Relaxed structures: Mg2HgZnTe4

Films of Mg2HgZnTe4 with (11-20) faces were cut to different thicknesses. Each has the bulk's composition, and bare surfaces. Indices refer to the conventional cell of the ordered crystal (R3m). The in-plane lattice was held at the bulk's, and all atoms relaxed.

The (11-20) surface of Mg2HgZnTe4 (R3m), 4.6 Å film, relaxed in PBE (VASP):
16
Lattice="15.1898 0 0 -1.3735 7.7912 0 0 0 15.2838" pbc="T T F"
Te 7.468 4.957 6.145
Te 0.49 1.374 6.266
Te 3.317 7.079 6.263
Te 11.765 3.202 6.432
Zn 13.273 1.225 7.301
Mg 4.947 5.104 7.314
Mg 0.749 7.19 7.306
Hg 9.115 2.983 7.369
Hg 8.428 6.879 7.915
Mg 5.634 1.208 7.97
Mg 1.436 3.295 7.978
Zn 12.586 5.12 7.983
Te 11.078 7.097 8.851
Te 4.004 3.183 9.021
Te -0.197 5.27 9.018
Te 8.155 1.062 9.139

The (11-20) surface of Mg2HgZnTe4 (R3m), 6.9 Å film, relaxed in PBE (VASP):
24
Lattice="15.1898 0 0 -1.3735 7.7912 0 0 0 17.5676" pbc="T T F"
Te 7.59 5.36 6.201
Te 0.559 1.453 6.343
Te 3.413 7.311 6.309
Te 11.935 3.357 6.472
Hg 9.187 3.169 6.94
Mg 4.924 5.096 6.907
Mg 0.747 7.054 6.923
Zn 13.27 1.183 7.141
Mg 5.362 0.741 8.784
Te 8.149 1.27 8.784
Mg 1.214 2.704 8.784
Te 4.024 3.251 8.784
Zn 12.386 4.659 8.784
Te -0.135 5.198 8.784
Hg 8.082 6.47 8.784
Te 11.041 7.081 8.784
Zn 13.27 1.183 10.426
Hg 9.187 3.169 10.627
Mg 0.747 7.054 10.644
Mg 4.924 5.096 10.661
Te 11.935 3.357 11.096
Te 0.559 1.453 11.225
Te 3.413 7.311 11.259
Te 7.59 5.36 11.366

The (11-20) surface of Mg2HgZnTe4 (R3m), 9.1 Å film, relaxed in PBE (VASP):
32
Lattice="15.1898 0 0 -1.3735 7.7912 0 0 0 19.8514" pbc="T T F"
Te 7.586 5.272 6.067
Te 0.562 1.448 6.274
Te 3.399 7.277 6.256
Te 11.907 3.372 6.513
Hg 9.166 3.181 7.108
Mg 4.988 5.171 7.054
Mg 0.769 7.122 7.077
Zn 13.321 1.259 7.221
Hg 8.27 6.735 8.372
Mg 5.423 0.823 8.6
Mg 1.26 2.806 8.602
Zn 12.391 4.736 8.738
Te 4.051 3.287 8.858
Te -0.133 5.245 8.9
Te 11.105 7.17 8.859
Te 8.184 1.322 8.966
Te 7.498 5.217 10.885
Te 0.554 1.35 10.951
Te 11.791 3.274 10.993
Te 3.364 7.183 10.993
Zn 13.078 0.84 11.114
Mg 0.573 6.702 11.25
Mg 4.736 4.718 11.252
Hg 8.957 2.839 11.479
Zn 12.634 5.154 12.631
Hg 8.479 7.077 12.744
Mg 5.674 1.275 12.798
Mg 1.456 3.227 12.774
Te 11.22 7.268 13.338
Te 4.086 3.381 13.595
Te -0.125 5.343 13.578
Te 8.273 1.377 13.784

The (11-20) surface of Mg2HgZnTe4 (R3m), 11.4 Å film, relaxed in PBE (VASP):
40
Lattice="15.1898 0 0 -1.3735 7.7912 0 0 0 22.1353" pbc="T T F"
Te 7.621 5.399 6.112
Te 0.558 1.478 6.323
Te 3.424 7.34 6.269
Te 11.965 3.402 6.548
Hg 9.21 3.265 6.978
Mg 4.995 5.201 6.982
Mg 0.783 7.136 7.004
Zn 13.315 1.248 7.25
Hg 8.251 6.652 8.583
Mg 5.412 0.843 8.662
Mg 1.25 2.799 8.685
Te 8.187 1.339 8.758
Te 4.043 3.307 8.761
Zn 12.418 4.737 8.811
Te -0.117 5.254 8.808
Te 11.111 7.159 8.89
Zn 13.089 0.863 11.068
Te 0.569 1.391 11.068
Hg 8.998 2.838 11.068
Te 11.843 3.317 11.068
Mg 4.747 4.757 11.068
Te 7.526 5.297 11.068
Mg 0.609 6.737 11.068
Te 3.392 7.244 11.068
Te 11.111 7.159 13.246
Zn 12.418 4.737 13.324
Te -0.117 5.254 13.328
Te 8.187 1.339 13.377
Te 4.043 3.307 13.375
Mg 5.412 0.843 13.473
Mg 1.25 2.799 13.45
Hg 8.251 6.652 13.552
Zn 13.315 1.248 14.886
Mg 0.783 7.136 15.131
Hg 9.21 3.265 15.157
Mg 4.995 5.201 15.153
Te 11.965 3.402 15.588
Te 0.558 1.478 15.813
Te 3.424 7.34 15.867
Te 7.621 5.399 16.023
